Relaxed structures: TiMnIrZn

Films of TiMnIrZn with (110) faces were cut to different thicknesses. Each has the bulk's composition, and bare surfaces. The in-plane lattice was held at the bulk's, and all atoms relaxed.

TiMnIrZn (F-43m), spin-polarized, relaxed in PBEsol:
{"group": "F-43m", "cell": {"a": 5.986}, "sites": [["Ir", "4d", 0.25, 0.25, 0.75], ["Mn", "4c", 0.25, 0.25, 0.25], ["Ti", "4a", 0, 0, 0], ["Zn", "4b", 0, 0, 0.5]]}

TiMnIrZn (F-43m), spin-polarized, relaxed in r2SCAN+rVV10:
{"group": "F-43m", "cell": {"a": 6.1}, "sites": [["Ir", "4d", 0.25, 0.25, 0.75], ["Mn", "4c", 0.25, 0.25, 0.25], ["Ti", "4a", 0, 0, 0], ["Zn", "4b", 0, 0, 0.5]]}

The (110) surface of TiMnIrZn (F-43m), 4.2 Å film, spin-polarized, relaxed in r2SCAN (doubtful):
8
Lattice="6.1237 0 0 0 4.3301 0 0 0 15.1164" pbc="T T F"
Zn 0.115 2.165 6.342
Ti 2.869 2.165 6.385
Mn 4.787 0 6.491
Ir 1.414 0 6.858
Ir 4.476 2.165 8.259
Mn 1.725 2.165 8.626
Ti 5.931 0 8.732
Zn 3.177 0 8.774

The (110) surface of TiMnIrZn (F-43m), 4.2 Å film, spin-polarized, relaxed in PBEsol (doubtful):
8
Lattice="5.9858 0 0 0 4.2326 0 0 0 15.1164" pbc="T T F"
Zn 0.032 2.116 6.212
Ti 2.905 2.116 6.383
Mn 4.636 0 6.687
Ir 1.405 0 6.762
Mn 1.643 2.116 8.429
Ir 4.398 2.116 8.354
Ti 5.898 0 8.733
Zn 3.025 0 8.905

The (110) surface of TiMnIrZn (F-43m), 4.2 Å film, spin-polarized, relaxed in r2SCAN+rVV10 (doubtful):
8
Lattice="6.1003 0 0 0 4.3136 0 0 0 15.1164" pbc="T T F"
Zn 0.11 2.157 6.334
Ti 2.865 2.157 6.377
Mn 4.762 0 6.499
Ir 1.413 0 6.854
Ir 4.463 2.157 8.262
Mn 1.712 2.157 8.617
Ti 5.916 0 8.739
Zn 3.16 0 8.783

The (110) surface of TiMnIrZn (F-43m), 6.3 Å film, spin-polarized, relaxed in r2SCAN (doubtful):
12
Lattice="6.1237 0 0 0 4.3301 0 0 0 17.2329" pbc="T T F"
Mn 4.723 0 6.343
Zn 0.064 2.165 6.313
Ir 1.434 0 6.649
Ti 2.952 2.165 6.567
Zn 3.127 0 8.616
Ti 6.097 0 8.616
Mn 1.517 2.165 8.616
Ir 4.593 2.165 8.616
Ir 1.434 0 10.584
Ti 2.952 2.165 10.666
Mn 4.723 0 10.89
Zn 0.064 2.165 10.92

The (110) surface of TiMnIrZn (F-43m), 6.3 Å film, spin-polarized, relaxed in PBEsol (doubtful):
12
Lattice="5.9858 0 0 0 4.2326 0 0 0 17.2329" pbc="T T F"
Zn 0.02 2.116 6.276
Mn 4.583 0 6.486
Ir 1.434 0 6.624
Ti 2.892 2.116 6.612
Ti 0.004 0 8.616
Zn 3.038 0 8.616
Mn 1.514 2.116 8.616
Ir 4.521 2.116 8.616
Ir 1.434 0 10.609
Ti 2.892 2.116 10.621
Mn 4.583 0 10.747
Zn 0.02 2.116 10.957

The (110) surface of TiMnIrZn (F-43m), 6.3 Å film, spin-polarized, relaxed in r2SCAN+rVV10 (doubtful):
12
Lattice="6.1003 0 0 0 4.3136 0 0 0 17.2329" pbc="T T F"
Zn 0.06 2.157 6.319
Mn 4.699 0 6.354
Ti 2.943 2.157 6.562
Ir 1.435 0 6.65
Zn 3.114 0 8.616
Ti 6.073 0 8.616
Mn 1.514 2.157 8.616
Ir 4.578 2.157 8.616
Ir 1.435 0 10.583
Ti 2.943 2.157 10.671
Mn 4.699 0 10.879
Zn 0.06 2.157 10.914

The (110) surface of TiMnIrZn (F-43m), 8.5 Å film, spin-polarized, relaxed in r2SCAN (doubtful):
16
Lattice="6.1237 0 0 0 4.3301 0 0 0 19.3493" pbc="T T F"
Zn 0.063 2.165 6.214
Mn 4.744 0 6.42
Ti 2.922 2.165 6.485
Ir 1.403 0 6.675
Mn 1.516 2.165 8.511
Ir 4.615 2.165 8.518
Zn 3.103 0 8.608
Ti 0.004 0 8.704
Ti 3.066 2.165 10.646
Zn 0.042 2.165 10.742
Ir 1.554 0 10.831
Mn 4.578 0 10.838
Ir 4.465 2.165 12.674
Ti 5.984 0 12.864
Mn 1.682 2.165 12.929
Zn 3.125 0 13.136

The (110) surface of TiMnIrZn (F-43m), 8.5 Å film, spin-polarized, relaxed in PBEsol:
16
Lattice="5.9858 0 0 0 4.2326 0 0 0 19.3493" pbc="T T F"
Zn 0.013 2.116 6.123
Ti 2.813 2.116 6.506
Mn 4.649 0 6.581
Ir 1.347 0 6.674
Mn 1.518 2.116 8.468
Ir 4.544 2.116 8.465
Zn 3.023 0 8.664
Ti 0.051 0 8.782
Ti 3.043 2.116 10.568
Zn 0.03 2.116 10.686
Ir 1.551 0 10.884
Mn 4.51 0 10.881
Ir 4.34 2.116 12.675
Ti 5.806 0 12.844
Mn 1.656 2.116 12.769
Zn 3.006 0 13.226

The (110) surface of TiMnIrZn (F-43m), 8.5 Å film, spin-polarized, relaxed in r2SCAN+rVV10 (doubtful):
16
Lattice="6.1003 0 0 0 4.3136 0 0 0 19.3493" pbc="T T F"
Zn 0.058 2.157 6.219
Mn 4.72 0 6.433
Ti 2.914 2.157 6.481
Ir 1.402 0 6.681
Mn 1.512 2.157 8.511
Ir 4.599 2.157 8.518
Zn 3.091 0 8.616
Ti 0.005 0 8.708
Ti 3.055 2.157 10.642
Zn 0.041 2.157 10.733
Ir 1.548 0 10.831
Mn 4.563 0 10.839
Ir 4.452 2.157 12.669
Ti 5.964 0 12.869
Mn 1.67 2.157 12.917
Zn 3.108 0 13.13
